Crystal record: YSc2AlO6 (R3)

This crystal was modelled from YAl3O6 (R3; itself made from Al2O3 by substitution) by replacing 66.7% of the Al by Sc in an ordered pattern.

LDA: plane-wave DFT, gave the structure
MACE-MPA-0+D3(BJ): machine-learned potential, relaxed for itself

Computing times, on virtual CPUs of a shared Intel Xeon (Granite Rapids) server
Method | k-points | One run
LDA | 6×6×6 | 45 s on 1 CPU
r2SCAN+rVV10 | 6×6×6 | 42 s on 1 CPU
MACE-MPA-0+D3(BJ) | n/a | under 1 s on 1 CPU
One run is the wall time to compute the 10-atom cell from scratch, at fixed geometry with those k-points, plus any analysis of its bands, orbitals and charges, which differs between methods.

The crystal is trigonal (R3). Its primitive cell in JSON:
{"lattice_angstrom": [[-4.6443, -1.5143, 2.6228], [-4.6443, 3.0286, 0.0], [-4.6443, -1.5143, -2.6228]], "species": ["O", "O", "O", "O", "O", "O", "Sc", "Sc", "Al", "Y"], "fractional": [[0.2229, 0.9381, 0.5776], [0.4635, 0.7784, 0.0197], [0.5776, 0.2229, 0.9381], [0.9381, 0.5776, 0.2229], [0.0197, 0.4635, 0.7784], [0.7784, 0.0197, 0.4635], [0.148, 0.148, 0.148], [0.639, 0.639, 0.639], [0.848, 0.848, 0.848], [0.3648, 0.3648, 0.3648]]}

At 0 K, LDA finds no imaginary vibration at the zone centre. Its LDA energy of mixing from YAl3O6 and YSc3O6 in the R3 structure is +50 meV/atom.

Property | Method and value
Band gap (eV) | LDA gives 4.41
Formation energy (eV/atom) | LDA gives −3.699, MACE-MPA-0+D3(BJ) gives −3.555
Volume per atom (Å³) | LDA gives 11.07, MACE-MPA-0+D3(BJ) gives 11.59
Bulk modulus (GPa) | LDA gives 196, MACE-MPA-0+D3(BJ) gives 176

In LDA the gap is indirect; the valence edge is mainly O p; the conduction edge is mainly Sc d and Y d.